Relaxed structures: Al6C3N2

In Al6C3N2, one C atom in 12 (4-fold site) was replaced by B, Si or P. All runs used one cell of 44 atoms, in which the atoms and the lattice relaxed.

Al6C3N2 (R-3m), relaxed in PBE0 (our DFT code):
{"group": "R-3m", "cell": {"a": 3.251, "c": 40.213}, "sites": [["Al", "6c", 0, 0, 0.0873], ["Al", "6c", 0, 0, 0.1893], ["Al", "6c", 0, 0, 0.3086], ["C", "3a", 0, 0, 0], ["C", "6c", 0, 0, 0.1349], ["N", "6c", 0, 0, 0.2637]]}

B substituting for C (4-fold site) in Al6C3N2 (R-3m), 1 in 12, relaxed in r2SCAN (our DFT code):
{"group": "R3m", "cell": {"a": 6.523, "c": 40.498}, "sites": [["Al", "3a", 0, 0, 0.0846], ["Al", "3a", 0, 0, 0.189], ["Al", "3a", 0, 0, 0.3086], ["Al", "3a", 0, 0, 0.6908], ["Al", "3a", 0, 0, 0.811], ["Al", "3a", 0, 0, 0.9138], ["Al", "9b", 0.0002, 0.5001, 0.3089], ["Al", "9b", 0.001, 0.5005, 0.0863], ["Al", "9b", 0.1667, 0.3334, 0.2469], ["Al", "9b", 0.1677, 0.3354, 0.0237], ["Al", "9b", 0.1678, 0.3356, 0.5244], ["Al", "9b", 0.1728, 0.3455, 0.1456], ["B", "3a", 0, 0, 0.1342], ["C", "3a", 0, 0, 0.8659], ["C", "3a", 0, 0, 0.9997], ["C", "9b", 0.1669, 0.3339, 0.3327], ["C", "9b", 0.1677, 0.3354, 0.1991], ["C", "9b", 0.1679, 0.3357, 0.4679], ["N", "3a", 0, 0, 0.2636], ["N", "3a", 0, 0, 0.736], ["N", "9b", 0.1669, 0.3338, 0.5971], ["N", "9b", 0.1686, 0.3372, 0.0685]]}

B substituting for C (4-fold site) in Al6C3N2 (R-3m), 1 in 12, relaxed in PBEsol (our DFT code):
{"group": "R3m", "cell": {"a": 6.528, "c": 40.554}, "sites": [["Al", "3a", 0, 0, 0.0845], ["Al", "3a", 0, 0, 0.1891], ["Al", "3a", 0, 0, 0.3086], ["Al", "3a", 0, 0, 0.6909], ["Al", "3a", 0, 0, 0.811], ["Al", "3a", 0, 0, 0.9138], ["Al", "9b", 0.0001, 0.5001, 0.3088], ["Al", "9b", 0.0009, 0.5005, 0.0863], ["Al", "9b", 0.1667, 0.3335, 0.2469], ["Al", "9b", 0.1678, 0.3355, 0.5244], ["Al", "9b", 0.1678, 0.3357, 0.0238], ["Al", "9b", 0.1728, 0.3456, 0.1455], ["B", "3a", 0, 0, 0.1342], ["C", "3a", 0, 0, 0.8658], ["C", "3a", 0, 0, 0.9997], ["C", "9b", 0.167, 0.3339, 0.3327], ["C", "9b", 0.1676, 0.3353, 0.199], ["C", "9b", 0.168, 0.3359, 0.4679], ["N", "3a", 0, 0, 0.2634], ["N", "3a", 0, 0, 0.7362], ["N", "9b", 0.1669, 0.3339, 0.5969], ["N", "9b", 0.1687, 0.3373, 0.0687]]}

B substituting for C (4-fold site) in Al6C3N2 (R-3m), 1 in 12, relaxed in GAM (VASP):
{"group": "R3m", "cell": {"a": 6.541, "c": 40.428}, "sites": [["Al", "3a", 0, 0, 0.0845], ["Al", "3a", 0, 0, 0.188], ["Al", "3a", 0, 0, 0.309], ["Al", "3a", 0, 0, 0.6904], ["Al", "3a", 0, 0, 0.8114], ["Al", "3a", 0, 0, 0.9137], ["Al", "9b", 0.0011, 0.5005, 0.0863], ["Al", "9b", 0.1668, 0.3335, 0.2469], ["Al", "9b", 0.1669, 0.3337, 0.6426], ["Al", "9b", 0.1679, 0.3358, 0.5237], ["Al", "9b", 0.1681, 0.3361, 0.0234], ["Al", "9b", 0.1728, 0.3455, 0.1461], ["B", "3a", 0, 0, 0.134], ["C", "3a", 0, 0, 0.866], ["C", "3a", 0, 0, 0.9998], ["C", "9b", 0.1671, 0.3342, 0.3327], ["C", "9b", 0.1677, 0.3354, 0.1993], ["C", "9b", 0.1679, 0.3358, 0.4677], ["N", "3a", 0, 0, 0.2638], ["N", "3a", 0, 0, 0.7358], ["N", "9b", 0.167, 0.334, 0.5973], ["N", "9b", 0.1687, 0.3373, 0.0684]]}

Si substituting for C (4-fold site) in Al6C3N2 (R-3m), 1 in 12, relaxed in r2SCAN (our DFT code):
{"group": "R3m", "cell": {"a": 6.574, "c": 40.838}, "sites": [["Al", "3a", 0, 0, 0.0752], ["Al", "3a", 0, 0, 0.1912], ["Al", "3a", 0, 0, 0.3083], ["Al", "3a", 0, 0, 0.6903], ["Al", "3a", 0, 0, 0.8113], ["Al", "3a", 0, 0, 0.9155], ["Al", "9b", 0.0008, 0.5004, 0.3092], ["Al", "9b", 0.0016, 0.5008, 0.0856], ["Al", "9b", 0.1669, 0.3339, 0.2481], ["Al", "9b", 0.1694, 0.3388, 0.5275], ["Al", "9b", 0.1715, 0.3429, 0.0218], ["Al", "9b", 0.1857, 0.3713, 0.1483], ["C", "3a", 0, 0, 0.8676], ["C", "3a", 0, 0, 0.9996], ["C", "9b", 0.1673, 0.3346, 0.3317], ["C", "9b", 0.1682, 0.3365, 0.2002], ["C", "9b", 0.1686, 0.3371, 0.4676], ["N", "3a", 0, 0, 0.2633], ["N", "3a", 0, 0, 0.7356], ["N", "9b", 0.1669, 0.3338, 0.5974], ["N", "9b", 0.1711, 0.3422, 0.0664], ["Si", "3a", 0, 0, 0.1303]]}

Si substituting for C (4-fold site) in Al6C3N2 (R-3m), 1 in 12, relaxed in PBEsol (our DFT code):
{"group": "R3m", "cell": {"a": 6.575, "c": 40.88}, "sites": [["Al", "3a", 0, 0, 0.0745], ["Al", "3a", 0, 0, 0.1914], ["Al", "3a", 0, 0, 0.3081], ["Al", "3a", 0, 0, 0.6902], ["Al", "3a", 0, 0, 0.8116], ["Al", "3a", 0, 0, 0.9157], ["Al", "9b", 0.0004, 0.5002, 0.3092], ["Al", "9b", 0.0014, 0.5007, 0.0855], ["Al", "9b", 0.1669, 0.3338, 0.2483], ["Al", "9b", 0.1693, 0.3386, 0.528], ["Al", "9b", 0.1718, 0.3435, 0.0217], ["Al", "9b", 0.1862, 0.3725, 0.1485], ["C", "3a", 0, 0, 0.8676], ["C", "3a", 0, 0, 0.9997], ["C", "9b", 0.1673, 0.3347, 0.3315], ["C", "9b", 0.1681, 0.3362, 0.2003], ["C", "9b", 0.1689, 0.3378, 0.4675], ["N", "3a", 0, 0, 0.2631], ["N", "3a", 0, 0, 0.7357], ["N", "9b", 0.1669, 0.3338, 0.5971], ["N", "9b", 0.1713, 0.3427, 0.0665], ["Si", "3a", 0, 0, 0.1299]]}

Si substituting for C (4-fold site) in Al6C3N2 (R-3m), 1 in 12, relaxed in GAM (VASP):
{"group": "R3m", "cell": {"a": 6.583, "c": 40.769}, "sites": [["Al", "3a", 0, 0, 0.0844], ["Al", "3a", 0, 0, 0.1875], ["Al", "3a", 0, 0, 0.3105], ["Al", "3a", 0, 0, 0.6911], ["Al", "3a", 0, 0, 0.8101], ["Al", "3a", 0, 0, 0.9256], ["Al", "9b", 0.0002, 0.5001, 0.0848], ["Al", "9b", 0.001, 0.5005, 0.6901], ["Al", "9b", 0.0039, 0.5019, 0.8057], ["Al", "9b", 0.0131, 0.5066, 0.312], ["Al", "9b", 0.0433, 0.5217, 0.1843], ["Al", "9b", 0.1672, 0.3344, 0.2483], ["C", "3a", 0, 0, 0.1326], ["C", "3a", 0, 0, 0], ["C", "9b", 0.0016, 0.5008, 0.1327], ["C", "9b", 0.0036, 0.5018, 0.0018], ["C", "9b", 0.0064, 0.5032, 0.8664], ["N", "3a", 0, 0, 0.2649], ["N", "3a", 0, 0, 0.7363], ["N", "9b", 0.0012, 0.5006, 0.7357], ["N", "9b", 0.0089, 0.5044, 0.2671], ["Si", "3a", 0, 0, 0.8699]]}

Si substituting for C (4-fold site) in Al6C3N2 (R-3m), 1 in 12, relaxed in HSE06 (our DFT code):
{"group": "R3m", "cell": {"a": 6.565, "c": 40.819}, "sites": [["Al", "3a", 0, 0, 0.0753], ["Al", "3a", 0, 0, 0.1913], ["Al", "3a", 0, 0, 0.308], ["Al", "3a", 0, 0, 0.6906], ["Al", "3a", 0, 0, 0.8113], ["Al", "3a", 0, 0, 0.9154], ["Al", "9b", 0.0016, 0.5008, 0.0858], ["Al", "9b", 0.1669, 0.3339, 0.6424], ["Al", "9b", 0.167, 0.3341, 0.248], ["Al", "9b", 0.1694, 0.3388, 0.5274], ["Al", "9b", 0.1708, 0.3415, 0.022], ["Al", "9b", 0.1855, 0.371, 0.1483], ["C", "3a", 0, 0, 0.8676], ["C", "3a", 0, 0, 0.9996], ["C", "9b", 0.1672, 0.3345, 0.3317], ["C", "9b", 0.1682, 0.3365, 0.2002], ["C", "9b", 0.1686, 0.3371, 0.4677], ["N", "3a", 0, 0, 0.2632], ["N", "3a", 0, 0, 0.7358], ["N", "9b", 0.1668, 0.3336, 0.5974], ["N", "9b", 0.1712, 0.3424, 0.0664], ["Si", "3a", 0, 0, 0.1302]]}

P substituting for C (4-fold site) in Al6C3N2 (R-3m), 1 in 12, spin-polarized, relaxed in r2SCAN (our DFT code):
{"group": "R3m", "cell": {"a": 6.582, "c": 40.458}, "sites": [["Al", "3a", 0, 0, 0.0765], ["Al", "3a", 0, 0, 0.1933], ["Al", "3a", 0, 0, 0.3084], ["Al", "3a", 0, 0, 0.6903], ["Al", "3a", 0, 0, 0.8111], ["Al", "3a", 0, 0, 0.9149], ["Al", "9b", 0.0004, 0.5002, 0.0861], ["Al", "9b", 0.0006, 0.5003, 0.3094], ["Al", "9b", 0.1679, 0.3358, 0.2478], ["Al", "9b", 0.1694, 0.3388, 0.5258], ["Al", "9b", 0.171, 0.342, 0.0223], ["Al", "9b", 0.1831, 0.3661, 0.147], ["C", "3a", 0, 0, 0.8668], ["C", "3a", 0, 0, 0.9999], ["C", "9b", 0.1671, 0.3341, 0.3321], ["C", "9b", 0.1679, 0.3358, 0.1995], ["C", "9b", 0.1682, 0.3364, 0.4682], ["N", "3a", 0, 0, 0.263], ["N", "3a", 0, 0, 0.736], ["N", "9b", 0.0001, 0.5001, 0.2639], ["N", "9b", 0.1695, 0.339, 0.0675], ["P", "3a", 0, 0, 0.1313]]}

P substituting for C (4-fold site) in Al6C3N2 (R-3m), 1 in 12, spin-polarized, relaxed in PBEsol (our DFT code):
{"group": "R3m", "cell": {"a": 6.587, "c": 40.504}, "sites": [["Al", "3a", 0, 0, 0.0851], ["Al", "3a", 0, 0, 0.1888], ["Al", "3a", 0, 0, 0.3095], ["Al", "3a", 0, 0, 0.6918], ["Al", "3a", 0, 0, 0.8067], ["Al", "3a", 0, 0, 0.9237], ["Al", "9b", 0.0025, 0.5012, 0.0855], ["Al", "9b", 0.0053, 0.5027, 0.8075], ["Al", "9b", 0.0089, 0.5044, 0.311], ["Al", "9b", 0.0329, 0.5164, 0.1863], ["Al", "9b", 0.1668, 0.3337, 0.024], ["Al", "9b", 0.1669, 0.3337, 0.2471], ["C", "3a", 0, 0, 0], ["C", "3a", 0, 0, 0.1332], ["C", "9b", 0.0007, 0.5004, 0.0012], ["C", "9b", 0.0025, 0.5013, 0.1339], ["C", "9b", 0.0035, 0.5018, 0.8651], ["N", "3a", 0, 0, 0.2638], ["N", "3a", 0, 0, 0.7373], ["N", "9b", 0.0062, 0.5031, 0.2657], ["N", "9b", 0.1667, 0.3334, 0.0697], ["P", "3a", 0, 0, 0.8689]]}

P substituting for C (4-fold site) in Al6C3N2 (R-3m), 1 in 12, spin-polarized, relaxed in GAM (VASP):
{"group": "R3m", "cell": {"a": 6.601, "c": 40.35}, "sites": [["Al", "3a", 0, 0, 0.0763], ["Al", "3a", 0, 0, 0.1921], ["Al", "3a", 0, 0, 0.3089], ["Al", "3a", 0, 0, 0.6898], ["Al", "3a", 0, 0, 0.8119], ["Al", "3a", 0, 0, 0.9148], ["Al", "9b", 0, 0.5, 0.086], ["Al", "9b", 0.1668, 0.3337, 0.6432], ["Al", "9b", 0.1677, 0.3354, 0.2479], ["Al", "9b", 0.169, 0.338, 0.5252], ["Al", "9b", 0.1718, 0.3435, 0.0219], ["Al", "9b", 0.1833, 0.3666, 0.1475], ["C", "3a", 0, 0, 0.0001], ["C", "3a", 0, 0, 0.8667], ["C", "9b", 0.1675, 0.3351, 0.1997], ["C", "9b", 0.1678, 0.3356, 0.3321], ["C", "9b", 0.1684, 0.3368, 0.4679], ["N", "3a", 0, 0, 0.2633], ["N", "3a", 0, 0, 0.7358], ["N", "9b", 0.1668, 0.3336, 0.5974], ["N", "9b", 0.1694, 0.3388, 0.0673], ["P", "3a", 0, 0, 0.1315]]}

P substituting for C (4-fold site) in Al6C3N2 (R-3m), 1 in 12, spin-polarized, relaxed in PBE0 (VASP):
{"group": "R3m", "cell": {"a": 6.562, "c": 40.403}, "sites": [["Al", "3a", 0, 0, 0.0764], ["Al", "3a", 0, 0, 0.1934], ["Al", "3a", 0, 0, 0.3083], ["Al", "3a", 0, 0, 0.6904], ["Al", "3a", 0, 0, 0.8111], ["Al", "3a", 0, 0, 0.915], ["Al", "9b", 0.0004, 0.5002, 0.0861], ["Al", "9b", 0.0006, 0.5003, 0.3093], ["Al", "9b", 0.168, 0.336, 0.2478], ["Al", "9b", 0.1694, 0.3388, 0.5258], ["Al", "9b", 0.171, 0.342, 0.0223], ["Al", "9b", 0.183, 0.3661, 0.147], ["C", "3a", 0, 0, 0.8669], ["C", "3a", 0, 0, 0.9999], ["C", "9b", 0.167, 0.334, 0.3321], ["C", "9b", 0.1679, 0.3359, 0.1995], ["C", "9b", 0.1682, 0.3364, 0.4682], ["N", "3a", 0, 0, 0.2629], ["N", "3a", 0, 0, 0.7361], ["N", "9b", 0.0001, 0.5001, 0.2638], ["N", "9b", 0.1695, 0.339, 0.0675], ["P", "3a", 0, 0, 0.1312]]}

P substituting for C (4-fold site) in Al6C3N2 (R-3m), 1 in 12, spin-polarized, relaxed in HSE06 (VASP):
{"group": "R3m", "cell": {"a": 6.569, "c": 40.438}, "sites": [["Al", "3a", 0, 0, 0.0764], ["Al", "3a", 0, 0, 0.1935], ["Al", "3a", 0, 0, 0.3083], ["Al", "3a", 0, 0, 0.6904], ["Al", "3a", 0, 0, 0.811], ["Al", "3a", 0, 0, 0.915], ["Al", "9b", 0.0004, 0.5002, 0.0861], ["Al", "9b", 0.0006, 0.5003, 0.3093], ["Al", "9b", 0.168, 0.336, 0.2478], ["Al", "9b", 0.1694, 0.3388, 0.5258], ["Al", "9b", 0.171, 0.3419, 0.0223], ["Al", "9b", 0.183, 0.366, 0.147], ["C", "3a", 0, 0, 0.8669], ["C", "3a", 0, 0, 0.9999], ["C", "9b", 0.167, 0.3339, 0.3321], ["C", "9b", 0.1679, 0.3359, 0.1995], ["C", "9b", 0.1682, 0.3364, 0.4681], ["N", "3a", 0, 0, 0.2629], ["N", "3a", 0, 0, 0.7361], ["N", "9b", 0.0001, 0.5001, 0.2638], ["N", "9b", 0.1695, 0.339, 0.0675], ["P", "3a", 0, 0, 0.1312]]}
